Relaxed structures: TiPSe

The outermost plane of Se on both faces of a (001) film of TiPSe was replaced by S or Te. The film has 12 atoms in its cell. They relaxed, at the in-plane lattice that an earlier step gave it.

A (001) film of TiPSe, about 12 Å thick (on the ordered crystal's own axes), relaxed in PBEsol (our DFT code):
12
Lattice="4.8173 0 0 0 3.3406 0 0 0 23.9992" pbc="T T F"
Se 2.409 0 6.516
Ti 0 0 7.584
P 1.254 1.67 9.002
P 3.563 1.67 9.002
Ti 0 0 10.475
Se 2.409 0 11.497
Se 0 1.67 12.502
Ti 2.409 1.67 13.524
P 1.155 0 14.997
P 3.663 0 14.997
Ti 2.409 1.67 16.415
Se 0 1.67 17.483

A (001) film of TiPSe, about 12 Å thick (on the ordered crystal's own axes), relaxed in SOGGA (VASP):
12
Lattice="4.8173 0 0 0 3.3406 0 0 0 23.9992" pbc="T T F"
Se 2.409 0 6.58
Ti 0 0 7.616
P 1.255 1.67 9.027
P 3.562 1.67 9.027
Ti 0 0 10.488
Se 2.409 0 11.49
Se 0 1.67 12.509
Ti 2.409 1.67 13.511
P 1.154 0 14.972
P 3.664 0 14.972
Ti 2.409 1.67 16.383
Se 0 1.67 17.419

A (001) film of TiPSe, about 12 Å thick (on the ordered crystal's own axes), relaxed in r2SCAN (our DFT code):
12
Lattice="4.8173 0 0 0 3.3406 0 0 0 23.9992" pbc="T T F"
Se 2.409 0 6.312
Ti 0 0 7.497
P 1.255 1.67 8.932
P 3.562 1.67 8.932
Ti 0 0 10.445
Se 2.409 0 11.516
Se 0 1.67 12.483
Ti 2.409 1.67 13.555
P 1.153 0 15.067
P 3.664 0 15.067
Ti 2.409 1.67 16.502
Se 0 1.67 17.687

A (001) film of TiPSe, about 12 Å thick (on the ordered crystal's own axes), relaxed in LDA (CP2K):
12
Lattice="4.8173 0 0 0 3.3406 0 0 0 23.9992" pbc="T T F"
Se 2.409 0 6.571
Ti 0 0 7.625
P 1.251 1.67 9.03
P 3.566 1.67 9.03
Ti 0 0 10.492
Se 2.409 0 11.503
Se 0 1.67 12.497
Ti 2.409 1.67 13.507
P 1.158 0 14.969
P 3.66 0 14.969
Ti 2.409 1.67 16.374
Se 0 1.67 17.428

A (001) film of TiPSe, about 12 Å thick (on the ordered crystal's own axes), with S for the outermost Se, relaxed in PBEsol (our DFT code):
12
Lattice="4.8173 0 0 0 3.3406 0 0 0 23.9667" pbc="T T F"
S 2.409 0 6.733
Ti 0 0 7.572
P 1.255 1.67 8.995
P 3.562 1.67 8.995
Ti 0 0 10.463
Se 2.409 0 11.468
Se 0 1.67 12.498
Ti 2.409 1.67 13.504
P 1.153 0 14.971
P 3.664 0 14.971
Ti 2.409 1.67 16.394
S 0 1.67 17.234

A (001) film of TiPSe, about 12 Å thick (on the ordered crystal's own axes), with S for the outermost Se, relaxed in SOGGA (VASP):
12
Lattice="4.8173 0 0 0 3.3406 0 0 0 23.9667" pbc="T T F"
S 2.409 0 6.798
Ti 0 0 7.606
P 1.256 1.67 9.022
P 3.561 1.67 9.022
Ti 0 0 10.477
Se 2.409 0 11.461
Se 0 1.67 12.506
Ti 2.409 1.67 13.49
P 1.152 0 14.945
P 3.665 0 14.945
Ti 2.409 1.67 16.36
S 0 1.67 17.169

A (001) film of TiPSe, about 12 Å thick (on the ordered crystal's own axes), with S for the outermost Se, relaxed in r2SCAN (our DFT code):
12
Lattice="4.8173 0 0 0 3.3406 0 0 0 23.9667" pbc="T T F"
S 2.409 0 6.535
Ti 0 0 7.481
P 1.258 1.67 8.925
P 3.56 1.67 8.925
Ti 0 0 10.428
Se 2.409 0 11.488
Se 0 1.67 12.479
Ti 2.409 1.67 13.539
P 1.151 0 15.042
P 3.666 0 15.042
Ti 2.409 1.67 16.486
S 0 1.67 17.431

A (001) film of TiPSe, about 12 Å thick (on the ordered crystal's own axes), with S for the outermost Se, relaxed in LDA (CP2K):
12
Lattice="4.8173 0 0 0 3.3406 0 0 0 23.9667" pbc="T T F"
S 2.409 0 6.782
Ti 0 0 7.612
P 1.252 1.67 9.023
P 3.565 1.67 9.023
Ti 0 0 10.479
Se 2.409 0 11.476
Se 0 1.67 12.491
Ti 2.409 1.67 13.487
P 1.156 0 14.943
P 3.661 0 14.943
Ti 2.409 1.67 16.354
S 0 1.67 17.185

A (001) film of TiPSe, about 12 Å thick (on the ordered crystal's own axes), with Te for the outermost Se, relaxed in PBEsol (our DFT code):
12
Lattice="4.8173 0 0 0 3.3406 0 0 0 23.9667" pbc="T T F"
Te 2.409 0 6.176
Ti 0 0 7.577
P 1.254 1.67 8.975
P 3.564 1.67 8.975
Ti 0 0 10.46
Se 2.409 0 11.491
Se 0 1.67 12.476
Ti 2.409 1.67 13.506
P 1.155 0 14.992
P 3.662 0 14.992
Ti 2.409 1.67 16.39
Te 0 1.67 17.79

A (001) film of TiPSe, about 12 Å thick (on the ordered crystal's own axes), with Te for the outermost Se, relaxed in SOGGA (VASP):
12
Lattice="4.8173 0 0 0 3.3406 0 0 0 23.9667" pbc="T T F"
Te 2.409 0 6.246
Ti 0 0 7.61
P 1.255 1.67 9.002
P 3.563 1.67 9.002
Ti 0 0 10.474
Se 2.409 0 11.483
Se 0 1.67 12.483
Ti 2.409 1.67 13.493
P 1.154 0 14.965
P 3.663 0 14.965
Ti 2.409 1.67 16.356
Te 0 1.67 17.721

A (001) film of TiPSe, about 12 Å thick (on the ordered crystal's own axes), with Te for the outermost Se, relaxed in r2SCAN (our DFT code):
12
Lattice="4.8173 0 0 0 3.3406 0 0 0 23.9667" pbc="T T F"
Te 2.409 0 5.973
Ti 0 0 7.495
P 1.254 1.67 8.906
P 3.563 1.67 8.906
Ti 0 0 10.429
Se 2.409 0 11.507
Se 0 1.67 12.46
Ti 2.409 1.67 13.538
P 1.154 0 15.061
P 3.663 0 15.061
Ti 2.409 1.67 16.472
Te 0 1.67 17.994

A (001) film of TiPSe, about 12 Å thick (on the ordered crystal's own axes), with Te for the outermost Se, relaxed in LDA (CP2K):
12
Lattice="4.8173 0 0 0 3.3406 0 0 0 23.9667" pbc="T T F"
Te 2.409 0 6.219
Ti 0 0 7.618
P 1.25 1.67 9.003
P 3.568 1.67 9.003
Ti 0 0 10.477
Se 2.409 0 11.496
Se 0 1.67 12.47
Ti 2.409 1.67 13.489
P 1.159 0 14.963
P 3.658 0 14.963
Ti 2.409 1.67 16.349
Te 0 1.67 17.748
